Zr2MoSiC4 (P3m1)

This crystal was built from Hf2MoSiC4 (P3m1; itself made from SiC by substitution) by rearranging the Mo and Hf atoms into a pattern of space group P3m1, then replacing Hf by Zr.

We optimised the atoms and lattice with plane-wave r2SCAN in VASP, keeping the symmetry. For comparison we relaxed it with PBEsol (VASP) and the machine-learned potential MACE-MPA-0.

Computing times, on virtual CPUs of a shared AMD EPYC server
Method | k-points | One run
r2SCAN (VASP) | 12×12×3 | not given
PBEsol (VASP) | 12×12×3 | not given
r2SCAN (GPAW) | 12×12×3 | 2.4 min on 8 CPUs
HSE06 (VASP) | 12×12×4 | not given
MACE-MPA-0 | n/a | under 1 s on 1 CPU
PBEsol+DMFT (w2dynamics) | 16×16×4 | not given
One run is the wall time to compute the 8-atom cell from scratch, at fixed geometry with those k-points, plus any analysis of its bands, orbitals and charges, which differs between methods. HSE06 (VASP) takes its exact exchange from every second k-point along each axis. DMFT's k-points and times are for primitive cells, which can have fewer atoms, and one run covers its bands and all the iterations of its loop.

The formation energy's elemental references include diamond-cubic C. Optical values are for the mean permittivity over polarisations, from direct transitions, broadened by 0.1 eV or more, and lack excitons, local fields and phonons. They have a k-mesh of their own (20×20×6), which can leave them a few per cent off. Free electrons have Gaussian fillings of 0.2 eV here, and an assumed damping of 0.1 eV. In tests on known metals, the reflectance of orange or red light was typically 5 points off, but up to 30 in coloured ones such as copper and gold. In tests on known crystals, the index and extinction at 193 nm were typically 0.1 off, and at times 0.6.

Property | r2SCAN | PBEsol | MACE-MPA-0
Formation energy (eV/atom) | −0.035 | 0.105 | 0.072
Volume per atom (Å³) | 14.01 | 13.74 | 14.16
Reflectance at 589 nm (%) | 34.9 | 41.4 | n/a
Refractive index at 589 nm | 3.56 | 3.66 | n/a
Extinction coefficient at 193 nm | 2.21 | 2.21 | n/a
Bulk modulus (GPa) | n/a | n/a | 160

It has no band gap in r2SCAN, and the states at the Fermi level are mainly Mo d and Zr d. It has none in HSE06 either. Dynamical mean-field theory (PBEsol+DMFT in w2dynamics; U = 3.2 eV and J = 0.53 eV on Mo d) describes the paramagnet at 600 K. Such results depend on U and J. The paramagnet is a Fermi liquid. It has a mass enhancement of 1.1 and no large unscreened d moment.

At 0 K, MACE-MPA-0 finds no imaginary vibration in a supercell of 32 atoms.

data_Zr2MoSiC4
_symmetry_space_group_name_H-M 'P3m1'
_symmetry_Int_Tables_number 156
_cell_length_a 3.385
_cell_length_b 3.385
_cell_length_c 11.289
_cell_angle_alpha 90
_cell_angle_beta 90
_cell_angle_gamma 120
loop_
_atom_site_label
_atom_site_fract_x
_atom_site_fract_y
_atom_site_fract_z
C1 0.6667 0.3333 0.7252
C2 0.3333 0.6667 0.2745
C3 0 0 0.5068
C4 0 0 0.0004
Si1 0 0 0.6798
Zr1 0 0 0.1944
Zr2 0.6667 0.3333 0.9287
Mo1 0.3333 0.6667 0.4422